Relaxed structures: Ba3CaSe4

In Ba3CaSe4, one Se atom in 16 (next to 5 Ba and 1 Ca) was replaced by Sb or I. All runs used one cell of 32 atoms, in which the atoms and the lattice relaxed.

Sb substituting for Se (next to 5 Ba and 1 Ca) in Ba3CaSe4 (Cmmm), 1 in 16, spin-polarized, relaxed in r2SCAN:
{"group": "Fmm2", "cell": {"a": 9.184, "b": 18.516, "c": 26.041}, "sites": [["Ba", "4a", 0, 0, 0.0002], ["Ba", "4a", 0, 0, 0.4966], ["Ba", "8c", 0, 0.2483, 0.7506], ["Ba", "16e", 0.2426, 0.129, 0.1247], ["Ba", "16e", 0.2495, 0.1253, 0.3749], ["Ca", "4a", 0, 0, 0.2502], ["Ca", "4a", 0, 0, 0.7549], ["Ca", "8c", 0, 0.2494, 0.4988], ["Sb", "4a", 0, 0, 0.6319], ["Se", "4a", 0, 0, 0.1294], ["Se", "4a", 0, 0, 0.3693], ["Se", "4a", 0, 0, 0.8716], ["Se", "8c", 0, 0.2479, 0.62], ["Se", "8c", 0, 0.2498, 0.8795], ["Se", "16e", 0.247, 0.1177, 0.2504], ["Se", "16e", 0.2486, 0.1337, 0.9996]]}

Sb substituting for Se (next to 5 Ba and 1 Ca) in Ba3CaSe4 (Cmmm), 1 in 16, spin-polarized, relaxed in PBEsol:
{"group": "Fmm2", "cell": {"a": 9.091, "b": 18.156, "c": 25.678}, "sites": [["Ba", "4a", 0, 0, 0.5033], ["Ba", "4a", 0, 0, 0.9997], ["Ba", "8c", 0, 0.2481, 0.2493], ["Ba", "16e", 0.2405, 0.1283, 0.8753], ["Ba", "16e", 0.2496, 0.1253, 0.6251], ["Ca", "4a", 0, 0, 0.2453], ["Ca", "4a", 0, 0, 0.7498], ["Ca", "8c", 0, 0.249, 0.5013], ["Sb", "4a", 0, 0, 0.3686], ["Se", "4a", 0, 0, 0.1282], ["Se", "4a", 0, 0, 0.6308], ["Se", "4a", 0, 0, 0.8704], ["Se", "8c", 0, 0.2463, 0.3798], ["Se", "8c", 0, 0.2499, 0.1206], ["Se", "16e", 0.2473, 0.1179, 0.7497], ["Se", "16e", 0.2484, 0.1337, 0.0004]]}

Sb substituting for Se (next to 5 Ba and 1 Ca) in Ba3CaSe4 (Cmmm), 1 in 16, spin-polarized, relaxed in r2SCAN+rVV10:
{"group": "Fmm2", "cell": {"a": 9.131, "b": 18.41, "c": 25.901}, "sites": [["Ba", "4a", 0, 0, 0.0003], ["Ba", "4a", 0, 0, 0.4965], ["Ba", "8c", 0, 0.2483, 0.7505], ["Ba", "16e", 0.2424, 0.1289, 0.1247], ["Ba", "16e", 0.2495, 0.1253, 0.3749], ["Ca", "4a", 0, 0, 0.2502], ["Ca", "4a", 0, 0, 0.755], ["Ca", "8c", 0, 0.2493, 0.4989], ["Sb", "4a", 0, 0, 0.6318], ["Se", "4a", 0, 0, 0.1294], ["Se", "4a", 0, 0, 0.3692], ["Se", "4a", 0, 0, 0.8718], ["Se", "8c", 0, 0.2477, 0.62], ["Se", "8c", 0, 0.2498, 0.8795], ["Se", "16e", 0.2471, 0.1175, 0.2504], ["Se", "16e", 0.2486, 0.1338, 0.9996]]}

I substituting for Se (next to 5 Ba and 1 Ca) in Ba3CaSe4 (Cmmm), 1 in 16, relaxed in r2SCAN:
{"group": "Fmm2", "cell": {"a": 9.194, "b": 18.413, "c": 25.986}, "sites": [["Ba", "4a", 0, 0, 0.5069], ["Ba", "4a", 0, 0, 0.9999], ["Ba", "8c", 0, 0.2489, 0.2489], ["Ba", "16e", 0.2362, 0.1303, 0.8755], ["Ba", "16e", 0.2498, 0.1257, 0.6251], ["Ca", "4a", 0, 0, 0.2403], ["Ca", "4a", 0, 0, 0.75], ["Ca", "8c", 0, 0.2484, 0.5015], ["I", "4a", 0, 0, 0.3691], ["Se", "4a", 0, 0, 0.1275], ["Se", "4a", 0, 0, 0.6315], ["Se", "4a", 0, 0, 0.8704], ["Se", "8c", 0, 0.2448, 0.3798], ["Se", "8c", 0, 0.25, 0.1201], ["Se", "16e", 0.2482, 0.1159, 0.2505], ["Se", "16e", 0.249, 0.1329, 0.4998]]}

I substituting for Se (next to 5 Ba and 1 Ca) in Ba3CaSe4 (Cmmm), 1 in 16, relaxed in PBEsol:
{"group": "Fmm2", "cell": {"a": 9.063, "b": 18.14, "c": 25.609}, "sites": [["Ba", "4a", 0, 0, 0.5066], ["Ba", "4a", 0, 0, 0.9999], ["Ba", "8c", 0, 0.249, 0.2489], ["Ba", "16e", 0.2364, 0.1302, 0.8755], ["Ba", "16e", 0.2498, 0.1256, 0.6251], ["Ca", "4a", 0, 0, 0.2406], ["Ca", "4a", 0, 0, 0.7501], ["Ca", "8c", 0, 0.2486, 0.5014], ["I", "4a", 0, 0, 0.3689], ["Se", "4a", 0, 0, 0.1272], ["Se", "4a", 0, 0, 0.6314], ["Se", "4a", 0, 0, 0.8705], ["Se", "8c", 0, 0.2446, 0.3798], ["Se", "8c", 0, 0.25, 0.1203], ["Se", "16e", 0.2481, 0.116, 0.2506], ["Se", "16e", 0.249, 0.1328, 0.4998]]}

I substituting for Se (next to 5 Ba and 1 Ca) in Ba3CaSe4 (Cmmm), 1 in 16, relaxed in r2SCAN+rVV10:
{"group": "Fmm2", "cell": {"a": 9.139, "b": 18.307, "c": 25.836}, "sites": [["Ba", "4a", 0, 0, 0.0001], ["Ba", "4a", 0, 0, 0.4933], ["Ba", "8c", 0, 0.2491, 0.7511], ["Ba", "16e", 0.2363, 0.1302, 0.1245], ["Ba", "16e", 0.2498, 0.1256, 0.3749], ["Ca", "4a", 0, 0, 0.2499], ["Ca", "4a", 0, 0, 0.7594], ["Ca", "8c", 0, 0.2486, 0.4986], ["I", "4a", 0, 0, 0.6311], ["Se", "4a", 0, 0, 0.1297], ["Se", "4a", 0, 0, 0.3684], ["Se", "4a", 0, 0, 0.8725], ["Se", "8c", 0, 0.2446, 0.6201], ["Se", "8c", 0, 0.25, 0.8799], ["Se", "16e", 0.2482, 0.1158, 0.7494], ["Se", "16e", 0.2491, 0.133, 0.5002]]}
